Relaxed structures: Ge6Se5Te

Hydrostatic pressure was applied to Ge6Se5Te. The atoms and the lattice relaxed at each pressure.

Ge6Se5Te (C2/m), unstable to distortion according to a learned potential, relaxed in WC (SIESTA):
{"group": "C2/m", "cell": {"a": 17.595, "b": 4.026, "c": 8.112, "beta": 103.07}, "sites": [["Ge", "4i", 0.0006, 0, 0.7384], ["Ge", "4i", 0.1673, 0.5, 0.5962], ["Ge", "4i", 0.1709, 0.5, 0.1008], ["Se", "2d", 0, 0.5, 0.5], ["Se", "4i", 0.164, 0, 0.8273], ["Se", "4i", 0.1686, 0, 0.3305], ["Te", "2b", 0, 0.5, 0]]}

Ge6Se5Te (C2/m), at 0.5 GPa, relaxed in r2SCAN (VASP):
{"group": "C2/m", "cell": {"a": 17.574, "b": 3.974, "c": 8.233, "beta": 102.83}, "sites": [["Ge", "4i", 0.0025, 0, 0.7375], ["Ge", "4i", 0.1655, 0.5, 0.6047], ["Ge", "4i", 0.1696, 0.5, 0.1122], ["Se", "2d", 0, 0.5, 0.5], ["Se", "4i", 0.1603, 0, 0.8143], ["Se", "4i", 0.1699, 0, 0.3203], ["Te", "2b", 0, 0.5, 0]]}

Ge6Se5Te (C2/m), at 0.5 GPa, relaxed in PBEsol (GPAW):
{"group": "C2/m", "cell": {"a": 17.267, "b": 3.962, "c": 7.916, "beta": 103.25}, "sites": [["Ge", "4i", 0.0003, 0, 0.7374], ["Ge", "4i", 0.1679, 0.5, 0.587], ["Ge", "4i", 0.1715, 0.5, 0.0909], ["Se", "2d", 0, 0.5, 0.5], ["Se", "4i", 0.1643, 0, 0.8303], ["Se", "4i", 0.1684, 0, 0.3329], ["Te", "2b", 0, 0.5, 0]]}

Ge6Se5Te (C2/m), at 0.5 GPa, relaxed in BEEF-vdW (VASP):
{"group": "C2/m", "cell": {"a": 17.961, "b": 4.042, "c": 8.441, "beta": 102.9}, "sites": [["Ge", "4i", 0.0035, 0, 0.7373], ["Ge", "4i", 0.1656, 0.5, 0.6068], ["Ge", "4i", 0.1688, 0.5, 0.1133], ["Se", "2d", 0, 0.5, 0.5], ["Se", "4i", 0.16, 0, 0.813], ["Se", "4i", 0.1702, 0, 0.3182], ["Te", "2b", 0, 0.5, 0]]}

Ge6Se5Te (C2/m), at 0.5 GPa, relaxed in WC (SIESTA):
{"group": "C2/m", "cell": {"a": 17.54, "b": 4.018, "c": 8.074, "beta": 103.1}, "sites": [["Ge", "4i", 0.0003, 0, 0.7384], ["Ge", "4i", 0.1674, 0.5, 0.5932], ["Ge", "4i", 0.1711, 0.5, 0.0976], ["Se", "2d", 0, 0.5, 0.5], ["Se", "4i", 0.1642, 0, 0.8286], ["Se", "4i", 0.1685, 0, 0.3313], ["Te", "2b", 0, 0.5, 0]]}

Ge6Se5Te (C2/m), at 1 GPa, relaxed in r2SCAN (VASP):
{"group": "C2/m", "cell": {"a": 17.503, "b": 3.964, "c": 8.19, "beta": 102.78}, "sites": [["Ge", "4i", 0.0023, 0, 0.7377], ["Ge", "4i", 0.1657, 0.5, 0.6038], ["Ge", "4i", 0.1698, 0.5, 0.1113], ["Se", "2d", 0, 0.5, 0.5], ["Se", "4i", 0.1608, 0, 0.8156], ["Se", "4i", 0.1696, 0, 0.3214], ["Te", "2b", 0, 0.5, 0]]}

Ge6Se5Te (C2/m), at 1 GPa, relaxed in PBEsol (GPAW):
{"group": "C2/m", "cell": {"a": 17.224, "b": 3.953, "c": 7.894, "beta": 103.24}, "sites": [["Ge", "4i", 0.0002, 0, 0.7373], ["Ge", "4i", 0.168, 0.5, 0.5856], ["Ge", "4i", 0.1716, 0.5, 0.0892], ["Se", "2d", 0, 0.5, 0.5], ["Se", "4i", 0.1643, 0, 0.8307], ["Se", "4i", 0.1683, 0, 0.3331], ["Te", "2b", 0, 0.5, 0]]}

Ge6Se5Te (C2/m), at 1 GPa, relaxed in BEEF-vdW (VASP):
{"group": "C2/m", "cell": {"a": 17.866, "b": 4.034, "c": 8.381, "beta": 102.86}, "sites": [["Ge", "4i", 0.0026, 0, 0.7374], ["Ge", "4i", 0.1659, 0.5, 0.6066], ["Ge", "4i", 0.1692, 0.5, 0.1122], ["Se", "2d", 0, 0.5, 0.5], ["Se", "4i", 0.1606, 0, 0.815], ["Se", "4i", 0.1696, 0, 0.3195], ["Te", "2b", 0, 0.5, 0]]}

Ge6Se5Te (C2/m), at 1 GPa, relaxed in WC (SIESTA):
{"group": "C2/m", "cell": {"a": 17.49, "b": 4.013, "c": 8.025, "beta": 103.17}, "sites": [["Ge", "4i", 0.0004, 0, 0.7382], ["Ge", "4i", 0.1678, 0.5, 0.5882], ["Ge", "4i", 0.171, 0.5, 0.0917], ["Se", "2d", 0, 0.5, 0.5], ["Se", "4i", 0.1645, 0, 0.8305], ["Se", "4i", 0.1683, 0, 0.3329], ["Te", "2b", 0, 0.5, 0]]}

Ge6Se5Te (C2/m), at 2 GPa, relaxed in r2SCAN (VASP):
{"group": "C2/m", "cell": {"a": 17.388, "b": 3.951, "c": 8.1, "beta": 102.81}, "sites": [["Ge", "4i", 0.0018, 0, 0.7378], ["Ge", "4i", 0.1661, 0.5, 0.6028], ["Ge", "4i", 0.1703, 0.5, 0.1095], ["Se", "2d", 0, 0.5, 0.5], ["Se", "4i", 0.1617, 0, 0.8188], ["Se", "4i", 0.1692, 0, 0.3237], ["Te", "2b", 0, 0.5, 0]]}

Ge6Se5Te (C2/m), at 2 GPa, relaxed in PBEsol (GPAW):
{"group": "C2/m", "cell": {"a": 17.145, "b": 3.936, "c": 7.858, "beta": 103.28}, "sites": [["Ge", "4i", 0.0001, 0, 0.2628], ["Ge", "4i", 0.1678, 0.5, 0.5844], ["Ge", "4i", 0.1716, 0.5, 0.0877], ["Se", "2d", 0, 0.5, 0.5], ["Se", "4i", 0.1643, 0, 0.8311], ["Se", "4i", 0.1682, 0, 0.3333], ["Te", "2b", 0, 0.5, 0]]}

Ge6Se5Te (C2/m), at 2 GPa, relaxed in BEEF-vdW (VASP):
{"group": "C2/m", "cell": {"a": 17.724, "b": 4.019, "c": 8.272, "beta": 102.91}, "sites": [["Ge", "4i", 0.002, 0, 0.7376], ["Ge", "4i", 0.1663, 0.5, 0.605], ["Ge", "4i", 0.1697, 0.5, 0.1105], ["Se", "2d", 0, 0.5, 0.5], ["Se", "4i", 0.1616, 0, 0.8184], ["Se", "4i", 0.1692, 0, 0.3225], ["Te", "2b", 0, 0.5, 0]]}

Ge6Se5Te (C2/m), at 2 GPa, relaxed in WC (SIESTA):
{"group": "C2/m", "cell": {"a": 17.406, "b": 3.998, "c": 7.976, "beta": 103.21}, "sites": [["Ge", "4i", 0.0003, 0, 0.7382], ["Ge", "4i", 0.1679, 0.5, 0.5881], ["Ge", "4i", 0.1712, 0.5, 0.0915], ["Se", "2d", 0, 0.5, 0.5], ["Se", "4i", 0.1644, 0, 0.8309], ["Se", "4i", 0.1682, 0, 0.333], ["Te", "2b", 0, 0.5, 0]]}
